InBN2 (R3)

InBN2 was built from AlBN2 (R3; itself made from BN by substitution) by replacing Al by In.

PBE+D3(BJ): plane-wave DFT (VASP), gave the structure

Computing times, on virtual CPUs of a shared server
Method | k-points | One run
PBE+D3(BJ) (VASP) | 8×8×8 | 3 min on 4 CPUs
One run is the wall time to compute the 12-atom cell from scratch, at fixed geometry with those k-points, plus any analysis of its bands, orbitals and charges, which differs between methods.

A machine-learned potential finds that this structure, once disturbed, distorts and gains at least 165 meV per atom. The density of states is a broadened average over interpolated bands, and can be 20% or more from the value at the Fermi level itself. The orbitals' densities at the program's own Fermi level add up to more than the PBE+D3(BJ) density of states. Two such values in three are over 10% too low, and some by half.

data_InBN2
_symmetry_space_group_name_H-M 'R3'
_symmetry_Int_Tables_number 146
_cell_length_a 5.127
_cell_length_b 5.127
_cell_length_c 19.632
_cell_angle_alpha 90
_cell_angle_beta 90
_cell_angle_gamma 120
loop_
_atom_site_label
_atom_site_fract_x
_atom_site_fract_y
_atom_site_fract_z
B1 0 0 0.9164
B2 0 0 0.4222
B3 0 0 0.2492
N1 0.3337 0.0799 0.2485
N2 0.3075 0.3794 0.0952
In1 0 0 0.7804
In2 0 0 0.5546
In3 0 0 0.046

Formation energy (eV/atom): PBE+D3(BJ) gives −0.140
Volume per atom (Å³): PBE+D3(BJ) gives 12.42
Density of states within 0.4 eV of E_F (states/eV per atom): PBE+D3(BJ) gives 0.07

It has no band gap in PBE+D3(BJ).